Relaxed structures: CaSb2

One point defect at a time was put into CaSb2: Ca vacancy; O interstitial. The perfect cell has 30 atoms. Its lattice was held, and the atoms relaxed.

CaSb2 (Cmcm), relaxed in PBE+D3 (CP2K):
{"group": "Cmcm", "cell": {"a": 4.618, "b": 17.115, "c": 4.306}, "sites": [["Ca", "4c", 0, 0.105, 0.25], ["Sb", "4c", 0, 0.2566, 0.75], ["Sb", "4c", 0, 0.439, 0.25]]}

A neutral Ca vacancy in CaSb2 (Cmcm), 30-atom cell, relaxed in PBEsol (VASP):
29
Lattice="2.4433 -4.2689 8.2865 -2.1365 4.2689 8.3709 -9.1596 -4.2689 0.1687" pbc="T T T"
Ca -3.373 -3.168 2.548
Sb -0.964 -0.994 3.124
Sb -5.791 -1.14 3.213
Sb -1.058 -3.184 5.176
Sb -1.056 1.075 5.212
Sb -5.622 -3.21 5.296
Ca -3.327 -1.067 5.928
Ca -3.322 -5.357 5.952
Ca -7.895 -5.329 5.988
Ca -7.92 -1.074 5.989
Sb -0.974 -1.092 8.235
Sb -5.584 -5.34 8.35
Sb -0.993 -5.336 8.257
Sb -5.593 -1.042 8.32
Sb -10.142 -1.063 8.434
Sb -3.285 -3.197 8.509
Sb 1.363 -3.222 8.542
Sb -3.274 1.062 8.509
Sb -7.859 -3.202 8.574
Sb -7.917 1.087 8.713
Ca -0.962 -3.236 10.835
Ca -0.914 1.04 10.816
Ca -5.558 -3.174 10.901
Sb -3.224 -1.067 11.502
Sb -7.701 -5.423 11.566
Sb -7.908 -0.98 11.57
Sb -3.178 -3.22 13.547
Sb -7.767 -3.202 13.575
Ca -0.887 -1.046 14.239

A neutral Ca vacancy in CaSb2 (Cmcm), 30-atom cell, relaxed in PBE+D3 (CP2K):
29
Lattice="2.4665 -4.3063 8.5137 -2.1512 4.3063 8.5987 -9.2354 -4.3063 0.1701" pbc="T T T"
Ca -3.401 -3.189 2.588
Sb -0.955 -1.007 3.23
Sb -5.853 -1.146 3.32
Sb -1.07 -3.215 5.295
Sb -1.061 1.087 5.313
Sb -5.67 -3.24 5.398
Ca -3.352 -1.077 6.127
Ca -7.957 -5.373 6.171
Ca -3.348 -5.409 6.163
Ca -7.983 -1.087 6.172
Sb -0.976 -1.108 8.445
Sb -0.999 -5.383 8.478
Sb -5.64 -1.045 8.531
Sb -5.632 -5.393 8.564
Sb -10.218 -1.066 8.648
Sb -3.309 -3.219 8.75
Sb -3.297 1.066 8.75
Sb 1.394 -3.254 8.812
Sb -7.922 -3.23 8.806
Sb -7.995 1.101 8.985
Ca -0.966 -3.27 11.103
Ca -0.912 1.039 11.071
Ca -5.607 -3.193 11.158
Sb -3.246 -1.077 11.837
Sb -7.742 -5.473 11.888
Sb -7.987 -0.986 11.893
Sb -7.828 -3.23 13.905
Sb -3.195 -3.245 13.893
Ca -0.887 -1.05 14.677

A neutral O interstitial in CaSb2 (Cmcm), 30-atom cell, relaxed in PBEsol (VASP):
31
Lattice="2.4433 -4.2689 8.2865 -2.1365 4.2689 8.3709 -9.1596 -4.2689 0.1687" pbc="T T T"
Ca -7.81 -3.225 2.544
Sb -0.903 -1.121 3.127
Sb -5.621 -1.037 3.259
O -2.863 1.057 5.016
Sb -0.825 1.037 5.139
Sb -1.205 -3.196 5.244
Sb -5.836 -3.182 5.322
Ca -3.509 -0.918 5.903
Ca -3.526 -5.279 5.97
Ca -7.973 -5.491 6.065
Ca -8.012 -0.976 6.077
Sb -1.141 -1.074 8.228
Sb -5.702 -5.355 8.328
Sb -1.132 -5.323 8.255
Sb -5.713 -1.081 8.334
Sb -10.3 -1.12 8.363
Sb 1.408 -3.22 8.477
Sb -7.766 -3.204 8.607
Sb -3.17 -3.183 8.588
Sb -7.749 1.101 8.612
Sb -3.187 1.061 8.6
Ca -0.827 1.021 10.83
Ca -5.472 -3.176 10.896
Ca -5.471 1.077 10.941
Ca -0.811 -3.211 11.006
Sb -3.165 -1.059 11.53
Sb -7.614 -5.347 11.564
Sb -7.727 -1.074 11.646
Sb -3.489 -3.145 13.582
Sb -7.894 -3.259 13.679
Ca -1.05 -1.216 14.18

A neutral O interstitial in CaSb2 (Cmcm), 30-atom cell, relaxed in PBE+D3 (CP2K):
31
Lattice="2.4665 -4.3063 8.5137 -2.1512 4.3063 8.5987 -9.2354 -4.3063 0.1701" pbc="T T T"
Ca -7.824 -3.252 2.579
Sb -0.864 -1.141 3.226
Sb -5.632 -1.06 3.371
O -2.889 1.064 5.141
Sb -0.79 1.044 5.229
Sb -1.268 -3.228 5.359
Sb -5.936 -3.209 5.454
Ca -3.584 -0.893 6.08
Ca -3.617 -5.321 6.176
Ca -8.092 -5.587 6.278
Ca -8.121 -0.954 6.291
Sb -1.166 -5.371 8.439
Sb -1.192 -1.071 8.416
Sb -5.796 -5.395 8.537
Sb -5.783 -1.092 8.535
Sb -10.439 -1.105 8.551
Sb 1.437 -3.244 8.759
Sb -3.177 1.075 8.844
Sb -7.794 -3.232 8.877
Sb -3.136 -3.222 8.871
Sb -7.762 1.096 8.876
Ca -0.78 1.036 11.086
Ca -5.461 -3.199 11.159
Ca -5.461 1.078 11.209
Ca -0.767 -3.246 11.33
Sb -7.628 -5.386 11.883
Sb -3.146 -1.059 11.856
Sb -7.751 -1.079 11.996
Sb -3.568 -3.164 13.905
Sb -8.004 -3.297 14.019
Ca -1.101 -1.257 14.574
